Crystal record: Ba6Se3TeS2 (C2/m)

This crystal was derived from Ba2SeTe (P4/mmm) by replacing 66.7% of the Te by S in an ordered pattern.

How was it computed?
Structure relaxed by HSE06 in our DFT code. Relaxed separately: r2SCAN (our DFT code) and the machine-learned potential MACE-MPA-0.

Computing times, on virtual CPUs of a shared AMD EPYC server
Method | k-points | One run
HSE06 (our DFT code) | 4×4×3 | 2.1 min on 4 CPUs
r2SCAN (our DFT code) | 4×4×3 | 2 min on 1 CPU
MS2 (VASP) | 4×4×3 | not given
MACE-MPA-0 | n/a | under 1 s on 1 CPU
One run is the wall time to compute the 12-atom cell from scratch, at fixed geometry with those k-points, plus any analysis of its bands, orbitals and charges, which differs between methods.

Spin-orbit coupling is left out of the properties listed below, though the crystal holds Te. The formation energy's elemental references include the S8 molecule.

Where are the atoms?
The crystal is monoclinic (C2/m). Its primitive cell in extended XYZ format, in Å:
12
Lattice="-4.7091 4.7091 0 0.0153 -4.6937 6.6143 4.6874 4.6874 6.6207" pbc="T T T"
Se -2.345 2.364 6.643
Se 2.345 2.345 6.619
Se 2.342 2.342 13.208
Te 0.001 0.002 3.308
S -0.007 4.702 3.354
S -0.012 4.697 9.883
Ba 0.008 4.717 13.068
Ba -0.011 -0.011 6.783
Ba -0.009 4.7 6.619
Ba -2.259 2.451 9.944
Ba 2.255 2.255 9.908
Ba -2.353 2.356 3.308

What does the calculation predict?
Property | HSE06 | r2SCAN | MACE-MPA-0
Band gap (eV) | 2.67 | 2.24 | n/a
Formation energy (eV/atom) | −2.239 | −2.342 | −2.003
Volume per atom (Å³) | 36.49 | 36.73 | 37.14
Bulk modulus (GPa) | n/a | n/a | 39
Shear modulus (GPa) | n/a | n/a | 23
Debye temperature from elasticity (K) | n/a | n/a | 220

In HSE06 the gap is direct in this ordered cell.

What is known of its stability?
At 0 K, HSE06 finds no imaginary vibration at the zone centre.